Relaxed structures: PbO2

A uniaxial stress strained PbO2 along [001]. Positive strain is tensile. The atoms and the rest of the lattice relaxed, so that the only stress is the imposed one.

PbO2 (P42/mnm), relaxed in PBEsol (GPAW):
{"group": "P4_2/mnm", "cell": {"a": 4.985, "c": 3.399}, "sites": [["O", "4f", 0.1924, 0.8076, 0.5], ["Pb", "2a", 0, 0, 0]]}

PbO2 (P42/mnm), relaxed in PW91 (SIESTA):
{"group": "P4_2/mnm", "cell": {"a": 5.118, "c": 3.511}, "sites": [["O", "4f", 0.1912, 0.8088, 0.5], ["Pb", "2a", 0, 0, 0]]}

PbO2 (P42/mnm), -1% uniaxial strain along [001], relaxed in PBE (VASP):
{"group": "P4_2/mnm", "cell": {"a": 5.108, "c": 3.409}, "sites": [["O", "4f", 0.1921, 0.8079, 0.5], ["Pb", "2a", 0, 0, 0]]}

PbO2 (P42/mnm), -1% uniaxial strain along [001], relaxed in PW91 (SIESTA):
{"group": "P4_2/mnm", "cell": {"a": 5.142, "c": 3.475}, "sites": [["O", "4f", 0.1915, 0.8085, 0.5], ["Pb", "2a", 0, 0, 0]]}

PbO2 (P42/mnm), -2% uniaxial strain along [001], relaxed in PBE (VASP):
{"group": "P4_2/mnm", "cell": {"a": 5.131, "c": 3.375}, "sites": [["O", "4f", 0.1923, 0.8077, 0.5], ["Pb", "2a", 0, 0, 0]]}

PbO2 (P42/mnm), -2% uniaxial strain along [001], relaxed in PW91 (SIESTA):
{"group": "P4_2/mnm", "cell": {"a": 5.165, "c": 3.44}, "sites": [["O", "4f", 0.1917, 0.8083, 0.5], ["Pb", "2a", 0, 0, 0]]}

PbO2 (P42/mnm), -3% uniaxial strain along [001], relaxed in PBE (VASP):
{"group": "P4_2/mnm", "cell": {"a": 5.154, "c": 3.34}, "sites": [["O", "4f", 0.1924, 0.8076, 0.5], ["Pb", "2a", 0, 0, 0]]}

PbO2 (P42/mnm), -3% uniaxial strain along [001], relaxed in PBEsol (GPAW):
{"group": "P4_2/mnm", "cell": {"a": 5.055, "c": 3.297}, "sites": [["O", "4f", 0.1932, 0.8068, 0.5], ["Pb", "2a", 0, 0, 0]]}

PbO2 (P42/mnm), -3% uniaxial strain along [001], relaxed in r2SCAN (VASP):
{"group": "P4_2/mnm", "cell": {"a": 5.064, "c": 3.311}, "sites": [["O", "4f", 0.1933, 0.8067, 0.5], ["Pb", "2a", 0, 0, 0]]}

PbO2 (P42/mnm), -3% uniaxial strain along [001], relaxed in PW91 (SIESTA):
{"group": "P4_2/mnm", "cell": {"a": 5.188, "c": 3.405}, "sites": [["O", "4f", 0.192, 0.808, 0.5], ["Pb", "2a", 0, 0, 0]]}

PbO2 (P42/mnm), -3% uniaxial strain along [001], other dimensions held, relaxed in PBE (VASP):
{"group": "P4_2/mnm", "cell": {"a": 5.084, "c": 3.34}, "sites": [["O", "4f", 0.1932, 0.8068, 0.5], ["Pb", "2a", 0, 0, 0]]}

PbO2 (P42/mnm), -3% uniaxial strain along [001], other dimensions held, relaxed in PW91 (SIESTA):
{"group": "P4_2/mnm", "cell": {"a": 5.119, "c": 3.405}, "sites": [["O", "4f", 0.1924, 0.8076, 0.5], ["Pb", "2a", 0, 0, 0]]}
